Relaxed structures: GeI2

Sheets with different numbers of (0001) layers were taken from layered GeI2, stacked as in the bulk. Each sheet stands free in vacuum, and its atoms and in-plane lattice relaxed.

A sheet of GeI2 (P-3m1), 2 layers, relaxed in r2SCAN+rVV10 (VASP):
6
Lattice="4.2277 0 0 -2.1139 3.6613 0 0 0 23.4484" pbc="T T F"
I 2.114 1.22 6.503
Ge 0 0 8.254
I 0 2.441 10.006
I 2.114 1.22 13.443
Ge 0 0 15.195
I 0 2.441 16.945

A sheet of GeI2 (P-3m1), 3 layers, relaxed in rev-vdW-DF2 (Quantum ESPRESSO):
9
Lattice="4.2321 0 0 -2.116 3.6651 0 0 0 30.3728" pbc="T T F"
I 2.116 1.222 6.525
Ge 0 0 8.288
I 0 2.443 10.055
I 2.116 1.222 13.422
Ge 0 0 15.186
I 0 2.443 16.951
I 2.116 1.222 20.318
Ge 0 0 22.085
I 0 2.443 23.848

A sheet of GeI2 (P-3m1), 3 layers, relaxed in r2SCAN+rVV10 (VASP):
9
Lattice="4.2287 0 0 -2.1144 3.6622 0 0 0 30.3728" pbc="T T F"
I 2.114 1.221 6.526
Ge 0 0 8.276
I 0 2.441 10.026
I 2.114 1.221 13.438
Ge 0 0 15.186
I 0 2.441 16.935
I 2.114 1.221 20.346
Ge 0 0 22.097
I 0 2.441 23.847
